Relaxed structures: CaClI

In CaClI, every Ca atom was replaced by Sr, Cd or Pb. Each began in the structure of CaClI, and the atoms and the lattice relaxed within its symmetry.

CaClI (P3m1), relaxed in r2SCAN+rVV10 (our DFT code):
{"group": "P3m1", "cell": {"a": 4.286, "c": 6.295}, "sites": [["Ca", "1b", "1/3", "2/3", 0.9953], ["Cl", "1a", 0, 0, 0.799], ["I", "1c", "2/3", "1/3", 0.296]]}

CaClI (P3m1), relaxed in rVV10 (our DFT code):
{"group": "P3m1", "cell": {"a": 4.306, "c": 6.218}, "sites": [["Ca", "1b", "1/3", "2/3", 0.994], ["Cl", "1a", 0, 0, 0.7944], ["I", "1c", "2/3", "1/3", 0.3018]]}

CaClI (P3m1), relaxed in LDA (GPAW):
{"group": "P3m1", "cell": {"a": 4.194, "c": 6.095}, "sites": [["Ca", "1b", "1/3", "2/3", 0.9946], ["Cl", "1a", 0, 0, 0.7944], ["I", "1c", "2/3", "1/3", 0.3012]]}

SrClI (P3m1), relaxed in r2SCAN+rVV10 (our DFT code):
{"group": "P3m1", "cell": {"a": 4.604, "c": 6.086}, "sites": [["Cl", "1a", 0, 0, 0.7966], ["I", "1c", "2/3", "1/3", 0.3069], ["Sr", "1b", "1/3", "2/3", 0.9866]]}

SrClI (P3m1), relaxed in rVV10 (our DFT code):
{"group": "P3m1", "cell": {"a": 4.627, "c": 5.99}, "sites": [["Cl", "1a", 0, 0, 0.7919], ["I", "1c", "2/3", "1/3", 0.3138], ["Sr", "1b", "1/3", "2/3", 0.9845]]}

SrClI (P3m1), relaxed in LDA (SIESTA):
{"group": "P3m1", "cell": {"a": 4.518, "c": 5.64}, "sites": [["Cl", "1a", 0, 0, 0.785], ["I", "1c", "2/3", "1/3", 0.3224], ["Sr", "1b", "1/3", "2/3", 0.9828]]}

CdClI (P3m1), relaxed in r2SCAN+rVV10 (our DFT code):
{"group": "P3m1", "cell": {"a": 4.069, "c": 6.309}, "sites": [["Cd", "1b", "1/3", "2/3", 0.0078], ["Cl", "1a", 0, 0, 0.7934], ["I", "1c", "2/3", "1/3", 0.289]]}

CdClI (P3m1), relaxed in rVV10 (our DFT code):
{"group": "P3m1", "cell": {"a": 4.135, "c": 6.221}, "sites": [["Cd", "1b", "1/3", "2/3", 0.0081], ["Cl", "1a", 0, 0, 0.7858], ["I", "1c", "2/3", "1/3", 0.2963]]}

CdClI (P3m1), relaxed in LDA (SIESTA):
{"group": "P3m1", "cell": {"a": 3.985, "c": 5.871}, "sites": [["Cd", "1b", "1/3", "2/3", 0.0068], ["Cl", "1a", 0, 0, 0.78], ["I", "1c", "2/3", "1/3", 0.3034]]}

PbClI (P3m1), relaxed in rVV10 (our DFT code):
{"group": "P3m1", "cell": {"a": 4.506, "c": 6.209}, "sites": [["Cl", "1a", 0, 0, 0.7724], ["I", "1c", "2/3", "1/3", 0.3174], ["Pb", "1b", "1/3", "2/3", 0.0004]]}

PbClI (P3m1), relaxed in LDA (GPAW):
{"group": "P3m1", "cell": {"a": 4.358, "c": 6.112}, "sites": [["Cl", "1a", 0, 0, 0.7734], ["I", "1c", "2/3", "1/3", 0.3156], ["Pb", "1b", "1/3", "2/3", 0.0011]]}

PbClI (P3m1), held on the lattice of CaClI, relaxed in r2SCAN+rVV10 (our DFT code):
{"group": "P3m1", "cell": {"a": 4.286, "c": 6.295}, "sites": [["Cl", "1a", 0, 0, 0.7666], ["I", "1c", "2/3", "1/3", 0.3203], ["Pb", "1b", "1/3", "2/3", 0.0033]]}

PbClI (P3m1), held on the lattice of CaClI, relaxed in rVV10 (our DFT code):
{"group": "P3m1", "cell": {"a": 4.305, "c": 6.223}, "sites": [["Cl", "1a", 0, 0, 0.7577], ["I", "1c", "2/3", "1/3", 0.3292], ["Pb", "1b", "1/3", "2/3", 0.0033]]}

PbClI (P3m1), held on the lattice of CaClI, relaxed in LDA (SIESTA):
{"group": "P3m1", "cell": {"a": 4.169, "c": 5.961}, "sites": [["Cl", "1a", 0, 0, 0.7478], ["I", "1c", "2/3", "1/3", 0.3385], ["Pb", "1b", "1/3", "2/3", 0.004]]}
